Computed properties of HfRhP (Pnma)

This crystal was built from ZrRhP (Pnma) by replacing Zr by Hf.

We optimised the atoms and lattice with plane-wave r2SCAN in our DFT code, keeping the symmetry. For comparison we relaxed it with PBEsol (our DFT code), the machine-learned potential PET-OMat-S and the hybrid HSE06 (our DFT code).

Computing times, on virtual CPUs of a shared AMD EPYC server
Method | k-points | One run
r2SCAN (our DFT code) | 5×8×4 | 77 s on 1 CPU
r2SCAN (VASP) | 5×8×4 | not given
PBEsol (our DFT code) | 5×8×4 | 44 s on 1 CPU
r2SCAN+SOC (our DFT code) | 5×8×4 | 1.7 min on 2 CPUs
OFR2 (VASP) | 5×8×4 | not given
HSE06 (our DFT code) | 5×8×4 | 66 s on 8 CPUs
HSEsol (our DFT code) | 5×8×4 | 68 s on 8 CPUs
PET-OMat-S | n/a | under 1 s on 1 CPU
One run is the wall time to compute the 12-atom cell from scratch, at fixed geometry with those k-points, plus any analysis of its bands, orbitals and charges, which differs between methods.

The formation energy's elemental references include orthorhombic P. HSE06 tends to make a metal's bands too wide and its moments too large, so a GGA is often nearer to measurement. The density of states is a broadened average over interpolated bands, and can be 20% or more from the value at the Fermi level itself.

Property | r2SCAN | PBEsol | PET-OMat-S | HSE06
Formation energy (eV/atom) | −1.320 | −1.323 | −1.241 | −1.468
Volume per atom (Å³) | 14.94 | 14.68 | 15.13 | 14.85
Bulk modulus (GPa) | n/a | 227 | 206 | n/a
Density of states within 0.4 eV of E_F (states/eV per atom) | 0.19 | 0.22 | n/a | n/a
Shear modulus (GPa) | n/a | 116 | 99 | n/a
Debye temperature from elasticity (K) | n/a | 425 | 395 | n/a
Highest phonon at Γ (cm⁻¹) | n/a | 382 | 363 | n/a

It has no band gap in r2SCAN, and the states at the Fermi level are mainly Hf d and Rh d.

At 0 K, PBEsol finds no imaginary vibration at the zone centre.

{"space_group": "Pnma (No. 62)", "abc_angstrom": [6.452, 3.768, 7.377], "angles": [90, 90, 90], "sites": [["P", "4c", 0.2569, 0.25, 0.1233], ["Hf", "4c", 0.0284, 0.25, 0.8198], ["Rh", "4c", 0.1445, 0.25, 0.4366]]}